Relaxed structures: Yb3InC

A uniaxial stress strained Yb3InC along [111]. Positive strain is tensile. The atoms and the rest of the lattice relaxed, so that the only stress is the imposed one.

Yb3InC (Pm-3m), relaxed in r2SCAN (VASP) (doubtful: two programs disagree under PBEsol):
{"group": "Pm-3m", "cell": {"a": 4.977}, "sites": [["C", "1b", 0.5, 0.5, 0.5], ["In", "1a", 0, 0, 0], ["Yb", "3c", 0, 0.5, 0.5]]}

Yb3InC (Pm-3m), relaxed in PBEsol (VASP) (doubtful: two programs disagree under PBEsol):
{"group": "Pm-3m", "cell": {"a": 4.929}, "sites": [["C", "1b", 0.5, 0.5, 0.5], ["In", "1a", 0, 0, 0], ["Yb", "3c", 0, 0.5, 0.5]]}

Yb3InC (Pm-3m), relaxed in GAM (VASP):
{"group": "Pm-3m", "cell": {"a": 5.095}, "sites": [["C", "1b", 0.5, 0.5, 0.5], ["In", "1a", 0, 0, 0], ["Yb", "3c", 0, 0.5, 0.5]]}

Yb3InC (Pm-3m), -0.5% uniaxial strain along [111], relaxed in r2SCAN (VASP):
{"group": "R-3m", "cell": {"a": 7.048, "c": 8.577}, "sites": [["C", "3b", 0, 0, 0.5], ["In", "3a", 0, 0, 0], ["Yb", "9e", 0, 0.5, 0]]}

Yb3InC (Pm-3m), -0.5% uniaxial strain along [111], relaxed in PBEsol (VASP):
{"group": "R-3m", "cell": {"a": 6.981, "c": 8.495}, "sites": [["C", "3b", 0, 0, 0.5], ["In", "3a", 0, 0, 0], ["Yb", "9e", 0, 0.5, 0]]}

Yb3InC (Pm-3m), -0.5% uniaxial strain along [111], relaxed in GAM (VASP):
{"group": "R-3m", "cell": {"a": 7.214, "c": 8.78}, "sites": [["C", "3b", 0, 0, 0.5], ["In", "3a", 0, 0, 0], ["Yb", "9e", 0, 0.5, 0]]}

Yb3InC (Pm-3m), -1% uniaxial strain along [111], relaxed in r2SCAN (VASP):
{"group": "R-3m", "cell": {"a": 7.059, "c": 8.534}, "sites": [["C", "3b", 0, 0, 0.5], ["In", "3a", 0, 0, 0], ["Yb", "9e", 0, 0.5, 0]]}

Yb3InC (Pm-3m), -1% uniaxial strain along [111], relaxed in PBEsol (VASP):
{"group": "R-3m", "cell": {"a": 6.992, "c": 8.453}, "sites": [["C", "3b", 0, 0, 0.5], ["In", "3a", 0, 0, 0], ["Yb", "9e", 0, 0.5, 0]]}

Yb3InC (Pm-3m), -1% uniaxial strain along [111], relaxed in GAM (VASP):
{"group": "R-3m", "cell": {"a": 7.224, "c": 8.736}, "sites": [["C", "3b", 0, 0, 0.5], ["In", "3a", 0, 0, 0], ["Yb", "9e", 0, 0.5, 0]]}

Yb3InC (Pm-3m), -1.5% uniaxial strain along [111], relaxed in r2SCAN (VASP) (doubtful: two programs disagree under PBEsol):
{"group": "R-3m", "cell": {"a": 7.07, "c": 8.491}, "sites": [["C", "3b", 0, 0, 0.5], ["In", "3a", 0, 0, 0], ["Yb", "9e", 0, 0.5, 0]]}

Yb3InC (Pm-3m), -1.5% uniaxial strain along [111], relaxed in PBEsol (VASP) (doubtful: two programs disagree under PBEsol):
{"group": "R-3m", "cell": {"a": 7.003, "c": 8.41}, "sites": [["C", "3b", 0, 0, 0.5], ["In", "3a", 0, 0, 0], ["Yb", "9e", 0, 0.5, 0]]}

Yb3InC (Pm-3m), -1.5% uniaxial strain along [111], relaxed in GAM (VASP):
{"group": "R-3m", "cell": {"a": 7.235, "c": 8.692}, "sites": [["C", "3b", 0, 0, 0.5], ["In", "3a", 0, 0, 0], ["Yb", "9e", 0, 0.5, 0]]}

Yb3InC (Pm-3m), -1.5% uniaxial strain along [111], other dimensions held, relaxed in r2SCAN (VASP):
{"group": "R-3m", "cell": {"a": 7.039, "c": 8.491}, "sites": [["C", "3b", 0, 0, 0.5], ["In", "3a", 0, 0, 0], ["Yb", "9e", 0, 0.5, 0]]}

Yb3InC (Pm-3m), -1.5% uniaxial strain along [111], other dimensions held, relaxed in PBEsol (VASP):
{"group": "R-3m", "cell": {"a": 6.971, "c": 8.41}, "sites": [["C", "3b", 0, 0, 0.5], ["In", "3a", 0, 0, 0], ["Yb", "9e", 0, 0.5, 0]]}

Yb3InC (Pm-3m), -1.5% uniaxial strain along [111], other dimensions held, relaxed in GAM (VASP):
{"group": "R-3m", "cell": {"a": 7.205, "c": 8.692}, "sites": [["C", "3b", 0, 0, 0.5], ["In", "3a", 0, 0, 0], ["Yb", "9e", 0, 0.5, 0]]}
